Crystal record: BaTi3O6 (P4/mmm)

The starting structure is that of LaAlO3 (Pm-3m), with La replaced by equal parts of Ba and Ti and Al replaced by Ti in one ordered arrangement.

Method
PBEsol: plane-wave DFT (Quantum ESPRESSO), gave the structure
PBE+U: plane-wave DFT (VASP; U = 4.2 eV on Ti d), at the PBEsol geometry
MACE-MPA-0: machine-learned potential, relaxed for itself

Computing times, on virtual CPUs of a shared server
Method | k-points | One run
PBEsol (Quantum ESPRESSO) | 9×9×5 | 1.7 min on 8 CPUs
PBE+U (VASP) | 9×9×5 | not given
MACE-MPA-0 | n/a | under 1 s on 1 CPU
One run is the wall time to compute the 10-atom cell from scratch, at fixed geometry with those k-points, plus any analysis of its bands, orbitals and charges, which differs between methods.

A machine-learned potential finds that this structure, once disturbed, distorts and gains at least 198 meV per atom. The density of states is a broadened average over interpolated bands, and can be 20% or more from the value at the Fermi level itself. The spins were started parallel, and another order may lie lower.

Structure
The crystal is tetragonal (P4/mmm). Its primitive cell in extended XYZ format, in Å:
10
Lattice="3.9169 0 0 0 3.9169 0 0 0 7.6324" pbc="T T T"
O 1.958 0 5.948
O 0 1.958 5.948
O 0 0 0
O 1.958 0 1.685
O 0 1.958 1.685
O 0 0 3.816
Ti 0 0 5.823
Ti 1.958 1.958 0
Ti 0 0 1.81
Ba 1.958 1.958 3.816

Stability
At 0 K, MACE-MPA-0 finds it unstable, with imaginary vibration at the zone centre (down to 186i cm⁻¹).

Properties
Property | Method and value
Band gap (eV) | PBEsol gives 0.00, PBE+U gives 0.70
Formation energy (eV/atom) | PBEsol gives −2.765, MACE-MPA-0 gives −2.797
Spin moment per atom (μB) | PBEsol gives 0.17, PBE+U gives 0.20
Volume per atom (Å³) | PBEsol gives 11.71, MACE-MPA-0 gives 12.32
Density of states at E_F (states/eV per atom) | PBEsol gives 0.43

It has no band gap in PBEsol, and the states at the Fermi level are mainly Ti d.